Relaxed structures: AlGa5As6

In AlGa5As6, every Al atom was replaced by B or In. Each began in the structure of AlGa5As6, and the atoms and the lattice relaxed within its symmetry.

Ga5BAs6 (Cm), relaxed in PBE (GPAW):
{"group": "Cm", "cell": {"a": 6.86, "b": 11.904, "c": 6.858, "beta": 109.31}, "sites": [["As", "2a", 0.4464, 0.5, 0.8312], ["As", "2a", 0.4979, 0, 0.3892], ["As", "4b", 0.446, 0.3536, 0.3844], ["As", "4b", 0.4566, 0.1699, 0.8807], ["B", "2a", 0.3346, 0.5, 0.4972], ["Ga", "2a", 0.3322, 0, 0.0008], ["Ga", "4b", 0.3322, 0.3416, 0.9997], ["Ga", "4b", 0.3346, 0.1682, 0.5011]]}

InGa5As6 (Cm), relaxed in PBE (GPAW):
{"group": "Cm", "cell": {"a": 7.148, "b": 12.385, "c": 7.149, "beta": 109.46}, "sites": [["As", "2a", 0.205, 0.5, 0.1084], ["As", "2a", 0.2237, 0, 0.6302], ["As", "4b", 0.2025, 0.3251, 0.6291], ["As", "4b", 0.2084, 0.1657, 0.1268], ["Ga", "2a", 0.3342, 0, 0.0002], ["Ga", "4b", 0.333, 0.1661, 0.5], ["Ga", "4b", 0.3333, 0.3307, 0.9999], ["In", "2a", 0.3328, 0.5, 0.4996]]}
